Magnetic moments of YMnTeO6 (C2/c)

The starting structure is that of NdCrTeO6 (P-31c), with Cr replaced by Mn, and Nd replaced by Y.

VASP relaxed the atoms and the lattice in PBE+U, with PBE PAW potentials (O, Mn_pv, Y_sv, Te), a 520 eV cutoff, Gaussian smearing of 0.05 eV, U = 3.9 eV on Mn d and 5×5×2 k-points along the computed cell's own vectors. r2SCAN was run once at that geometry, with no U, from the same starting spins. The spins are collinear and spin–orbit coupling is left out, so no moment has an orbital part. An atom's moment is the part within a sphere round it, so the atoms' moments needn't add up to the cell's. In a test, such moments on V to Ni lay typically 0.2 to 0.4 μB from measured ordered moments. In a test, a search of spin orders like the one below ended with antiparallel spins for three in four known antiferromagnets, and with parallel ones for seven in eight ferromagnets.

Computing times, on virtual CPUs of a shared Intel Xeon server
Method | k-points | Work | Runs | Total CPU time
PBE+U (VASP) | 5×5×2 | 1 cell of 18 atoms, relaxed | 22 | 4.2 h
r2SCAN (VASP) | 5×5×2 | 1 cell of 18 atoms, fixed geometry | 1 | 46 min
A total includes any relaxation, mostly from another method's geometry, and further runs for band edges, spin states, other properties or references, whose cells and meshes can differ.

The PBE+U formation energy is against the pure elements, each relaxed by the same method but with no U on Mn. It includes the fitted corrections of Wang et al. (2021) that the Materials Project uses: −0.687 eV for each O and −1.668 eV for each Mn. In a test on known compounds, such values lay typically 0.05 eV per atom from measured enthalpies, and over 0.18 in one case of ten. It doesn't show whether the crystal is stable against other compounds.

The crystal is monoclinic (C2/c). Its 18-atom cell in POSCAR format:
YMnTeO6
1.0
5.3363 0 0.0623
-2.6681 4.4207 -0.0312
0.1168 0 9.7918
O Mn Y Te
12 2 2 2
Direct
0.6555 0.6246 0.3673
0.985 0.3459 0.3544
0.3606 0.9954 0.359
0.3423 0.3705 0.631
0.0128 0.6493 0.6439
0.6373 0.9998 0.6392
0.3611 0.3459 0.1439
0.9694 0.6246 0.131
0.6351 0.9954 0.1392
0.6367 0.6493 0.8544
0.0284 0.3705 0.8673
0.3628 0.9998 0.859
0.3291 0.658 0.2491
0.6687 0.3372 0.7491
0.9989 0.9976 0.4991
0.9989 0.9976 0.9991
0.3314 0.6626 0.7491
0.6664 0.3326 0.2491

Spin moments in μB, in the same order of atoms:
PBE+U: 0.04 −0.02 −0.03 0.04 −0.02 −0.03 −0.02 0.04 −0.03 −0.02 0.04 −0.03 3.85 3.85 0.02 0.02 0.02 0.02
r2SCAN: 0.06 0.00 −0.01 0.06 0.00 −0.01 0.00 0.06 −0.01 0.00 0.06 −0.01 3.73 3.73 0.02 0.02 0.02 0.02

Property | Method and value
Net spin moment of the 18-atom cell | PBE+U gives 8.00 μB, r2SCAN gives 8.00 μB
Formation energy | PBE+U gives −2.420 eV/atom
Volume | PBE+U gives 12.83 Å³ per atom

In PBE+U the state given has parallel spins, and a gap at the computed k-points. Its spins started with sizes of 5 μB on Mn. The crystal was first relaxed from a start with parallel spins, and one other pattern of signs was then tried at that geometry. The first state was taken further. The other had antiparallel spins that cancel, and lay 15 meV per atom of Mn above it. An order that wasn't tried may lie lower. While the symmetry was kept, the lowest of these states had partly filled d levels and no gap. So it was relaxed again with no symmetry, which lets the d orbitals fill otherwise. That lowered it by 36 meV per atom, and gave the structure and values here. The orders weren't compared again. Any distortions of under 0.02 Å were then averaged out. The crystal started in the space group P-31c and ended in C2/c. That change may belong to this one state at 0 K, and need not be seen in a sample.